Orthorhombic Gd3Pt2Ga9 from first principles

The starting structure is that of Lu3Pd2Ga9 (Immm), with Lu replaced by Gd, and Pd replaced by Pt.

Method
VASP relaxed the atoms and the lattice in PBE+U, with PBE PAW potentials (Ga_d, Gd, Pt), a 520 eV cutoff, Gaussian smearing of 0.1 eV, U = 6 eV on Gd f and 7×7×7 k-points along the computed cell's own vectors. The spins are collinear and spin–orbit coupling is left out, so no moment has an orbital part. An atom's moment is the part within a sphere round it, so the atoms' moments needn't add up to the cell's. In a test, a search of spin orders like the one below ended with antiparallel spins for three in four known antiferromagnets, and with parallel ones for seven in eight ferromagnets.

Computing times, on virtual CPUs of a shared Intel Xeon server
Method | k-points | Work | Runs | Total CPU time
PBE+U (VASP) | 7×7×7 | 1 cell of 14 atoms, relaxed | 6 | 32 h
A total includes any relaxation, mostly from another method's geometry, and further runs for band edges, spin states, other properties or references, whose cells and meshes can differ.

The PBE+U formation energy is against the pure elements, each relaxed by the same method, and has no fitted corrections. In a test on known compounds, such values lay typically 0.05 eV per atom from measured enthalpies, and over 0.18 in one case of ten. It doesn't show whether the crystal is stable against other compounds.

Results
Property | Method and value
Net spin moment of the 14-atom cell | PBE+U gives 21.65 μB
Formation energy | PBE+U gives −0.671 eV/atom
Volume | PBE+U gives 19.09 Å³ per atom

In PBE+U the state given has parallel spins, and no gap or one of under 0.1 eV. Its spins started with sizes of 7 μB on Gd. The crystal was first relaxed from a start with parallel spins, and two other patterns of signs were then tried at that geometry. The first state is the one given. The nearest other had antiparallel spins that cancel, and lay within 1 meV per atom of Gd of it, above or below. So small a difference leaves the true order open. The relaxation kept the symmetry of the atoms and their starting spins. Any distortions of under 0.02 Å were then averaged out.

Structure
The crystal is orthorhombic (Immm). Its 14-atom cell in POSCAR format:
Gd3Pt2Ga9
1.0
4.257 0 0
-2.1285 5.0641 6.2002
2.1285 -5.0641 6.2002
Ga Gd Pt
9 3 2
Direct
0.2781 0.6494 0.0931
0.7219 0.3506 0.9069
0.7219 0.0931 0.6494
0.2781 0.9069 0.3506
0.3742 0.5433 0.7949
0.6258 0.4567 0.2051
0.6258 0.7949 0.5433
0.3742 0.2051 0.4567
0.5 0 0
0 0.5 0.5
0 0.1767 0.1767
0 0.8233 0.8233
0.2289 0.2289 0.7711
0.7711 0.7711 0.2289

Spin moments in μB, in the same order of atoms:
PBE+U: −0.02 −0.02 −0.02 −0.02 −0.01 −0.01 −0.01 −0.01 0.00 6.94 6.92 6.92 −0.01 −0.01